Relaxed structures: Ti2NbAl3

In Ti2NbAl3, every Nb atom was replaced by Ta or W. Each began in the structure of Ti2NbAl3, and the atoms and the lattice relaxed within its symmetry.

Ti2NbAl3 (Cmmm), relaxed in optB86b-vdW (VASP):
{"group": "Cmmm", "cell": {"a": 3.97, "b": 11.937, "c": 4.095}, "sites": [["Al", "2c", 0, 0.5, 0.5], ["Al", "4j", 0, 0.1685, 0.5], ["Nb", "2a", 0, 0, 0], ["Ti", "4i", 0, 0.3331, 0]]}

Ti2NbAl3 (Cmmm), relaxed in OFR2 (VASP):
{"group": "Cmmm", "cell": {"a": 3.956, "b": 11.889, "c": 4.078}, "sites": [["Al", "2c", 0, 0.5, 0.5], ["Al", "4j", 0, 0.1682, 0.5], ["Nb", "2a", 0, 0, 0], ["Ti", "4i", 0, 0.3334, 0]]}

Ti2NbAl3 (Cmmm), relaxed in HSEsol+SOC (our DFT code):
{"group": "Cmmm", "cell": {"a": 3.947, "b": 11.868, "c": 4.053}, "sites": [["Al", "2c", 0, 0.5, 0.5], ["Al", "4j", 0, 0.1682, 0.5], ["Nb", "2a", 0, 0, 0], ["Ti", "4i", 0, 0.333, 0]]}

Ti2NbAl3 (Cmmm), relaxed in AM05 (SIESTA):
{"group": "Cmmm", "cell": {"a": 3.952, "b": 11.886, "c": 4.078}, "sites": [["Al", "2c", 0, 0.5, 0.5], ["Al", "4j", 0, 0.1684, 0.5], ["Nb", "2a", 0, 0, 0], ["Ti", "4i", 0, 0.3333, 0]]}

Ti2TaAl3 (Cmmm), relaxed in OFR2 (VASP):
{"group": "Cmmm", "cell": {"a": 3.966, "b": 11.858, "c": 4.072}, "sites": [["Al", "2c", 0, 0.5, 0.5], ["Al", "4j", 0, 0.1674, 0.5], ["Ta", "2a", 0, 0, 0], ["Ti", "4i", 0, 0.3341, 0]]}

Ti2WAl3 (Cmmm), relaxed in optB86b-vdW (VASP):
{"group": "Cmmm", "cell": {"a": 4.049, "b": 11.036, "c": 4.187}, "sites": [["Al", "2c", 0, 0.5, 0.5], ["Al", "4j", 0, 0.1646, 0.5], ["Ti", "4i", 0, 0.3388, 0], ["W", "2a", 0, 0, 0]]}

Ti2WAl3 (Cmmm), relaxed in OFR2 (VASP):
{"group": "Cmmm", "cell": {"a": 4.025, "b": 11.059, "c": 4.165}, "sites": [["Al", "2c", 0, 0.5, 0.5], ["Al", "4j", 0, 0.1643, 0.5], ["Ti", "4i", 0, 0.3387, 0], ["W", "2a", 0, 0, 0]]}

Ti2WAl3 (Cmmm), relaxed in HSEsol+SOC (our DFT code):
{"group": "Cmmm", "cell": {"a": 4.024, "b": 10.93, "c": 4.171}, "sites": [["Al", "2c", 0, 0.5, 0.5], ["Al", "4j", 0, 0.1637, 0.5], ["Ti", "4i", 0, 0.3388, 0], ["W", "2a", 0, 0, 0]]}

Ti2WAl3 (Cmmm), relaxed in AM05 (SIESTA):
{"group": "Cmmm", "cell": {"a": 4.057, "b": 10.889, "c": 4.187}, "sites": [["Al", "2c", 0, 0.5, 0.5], ["Al", "4j", 0, 0.1645, 0.5], ["Ti", "4i", 0, 0.3389, 0], ["W", "2a", 0, 0, 0]]}
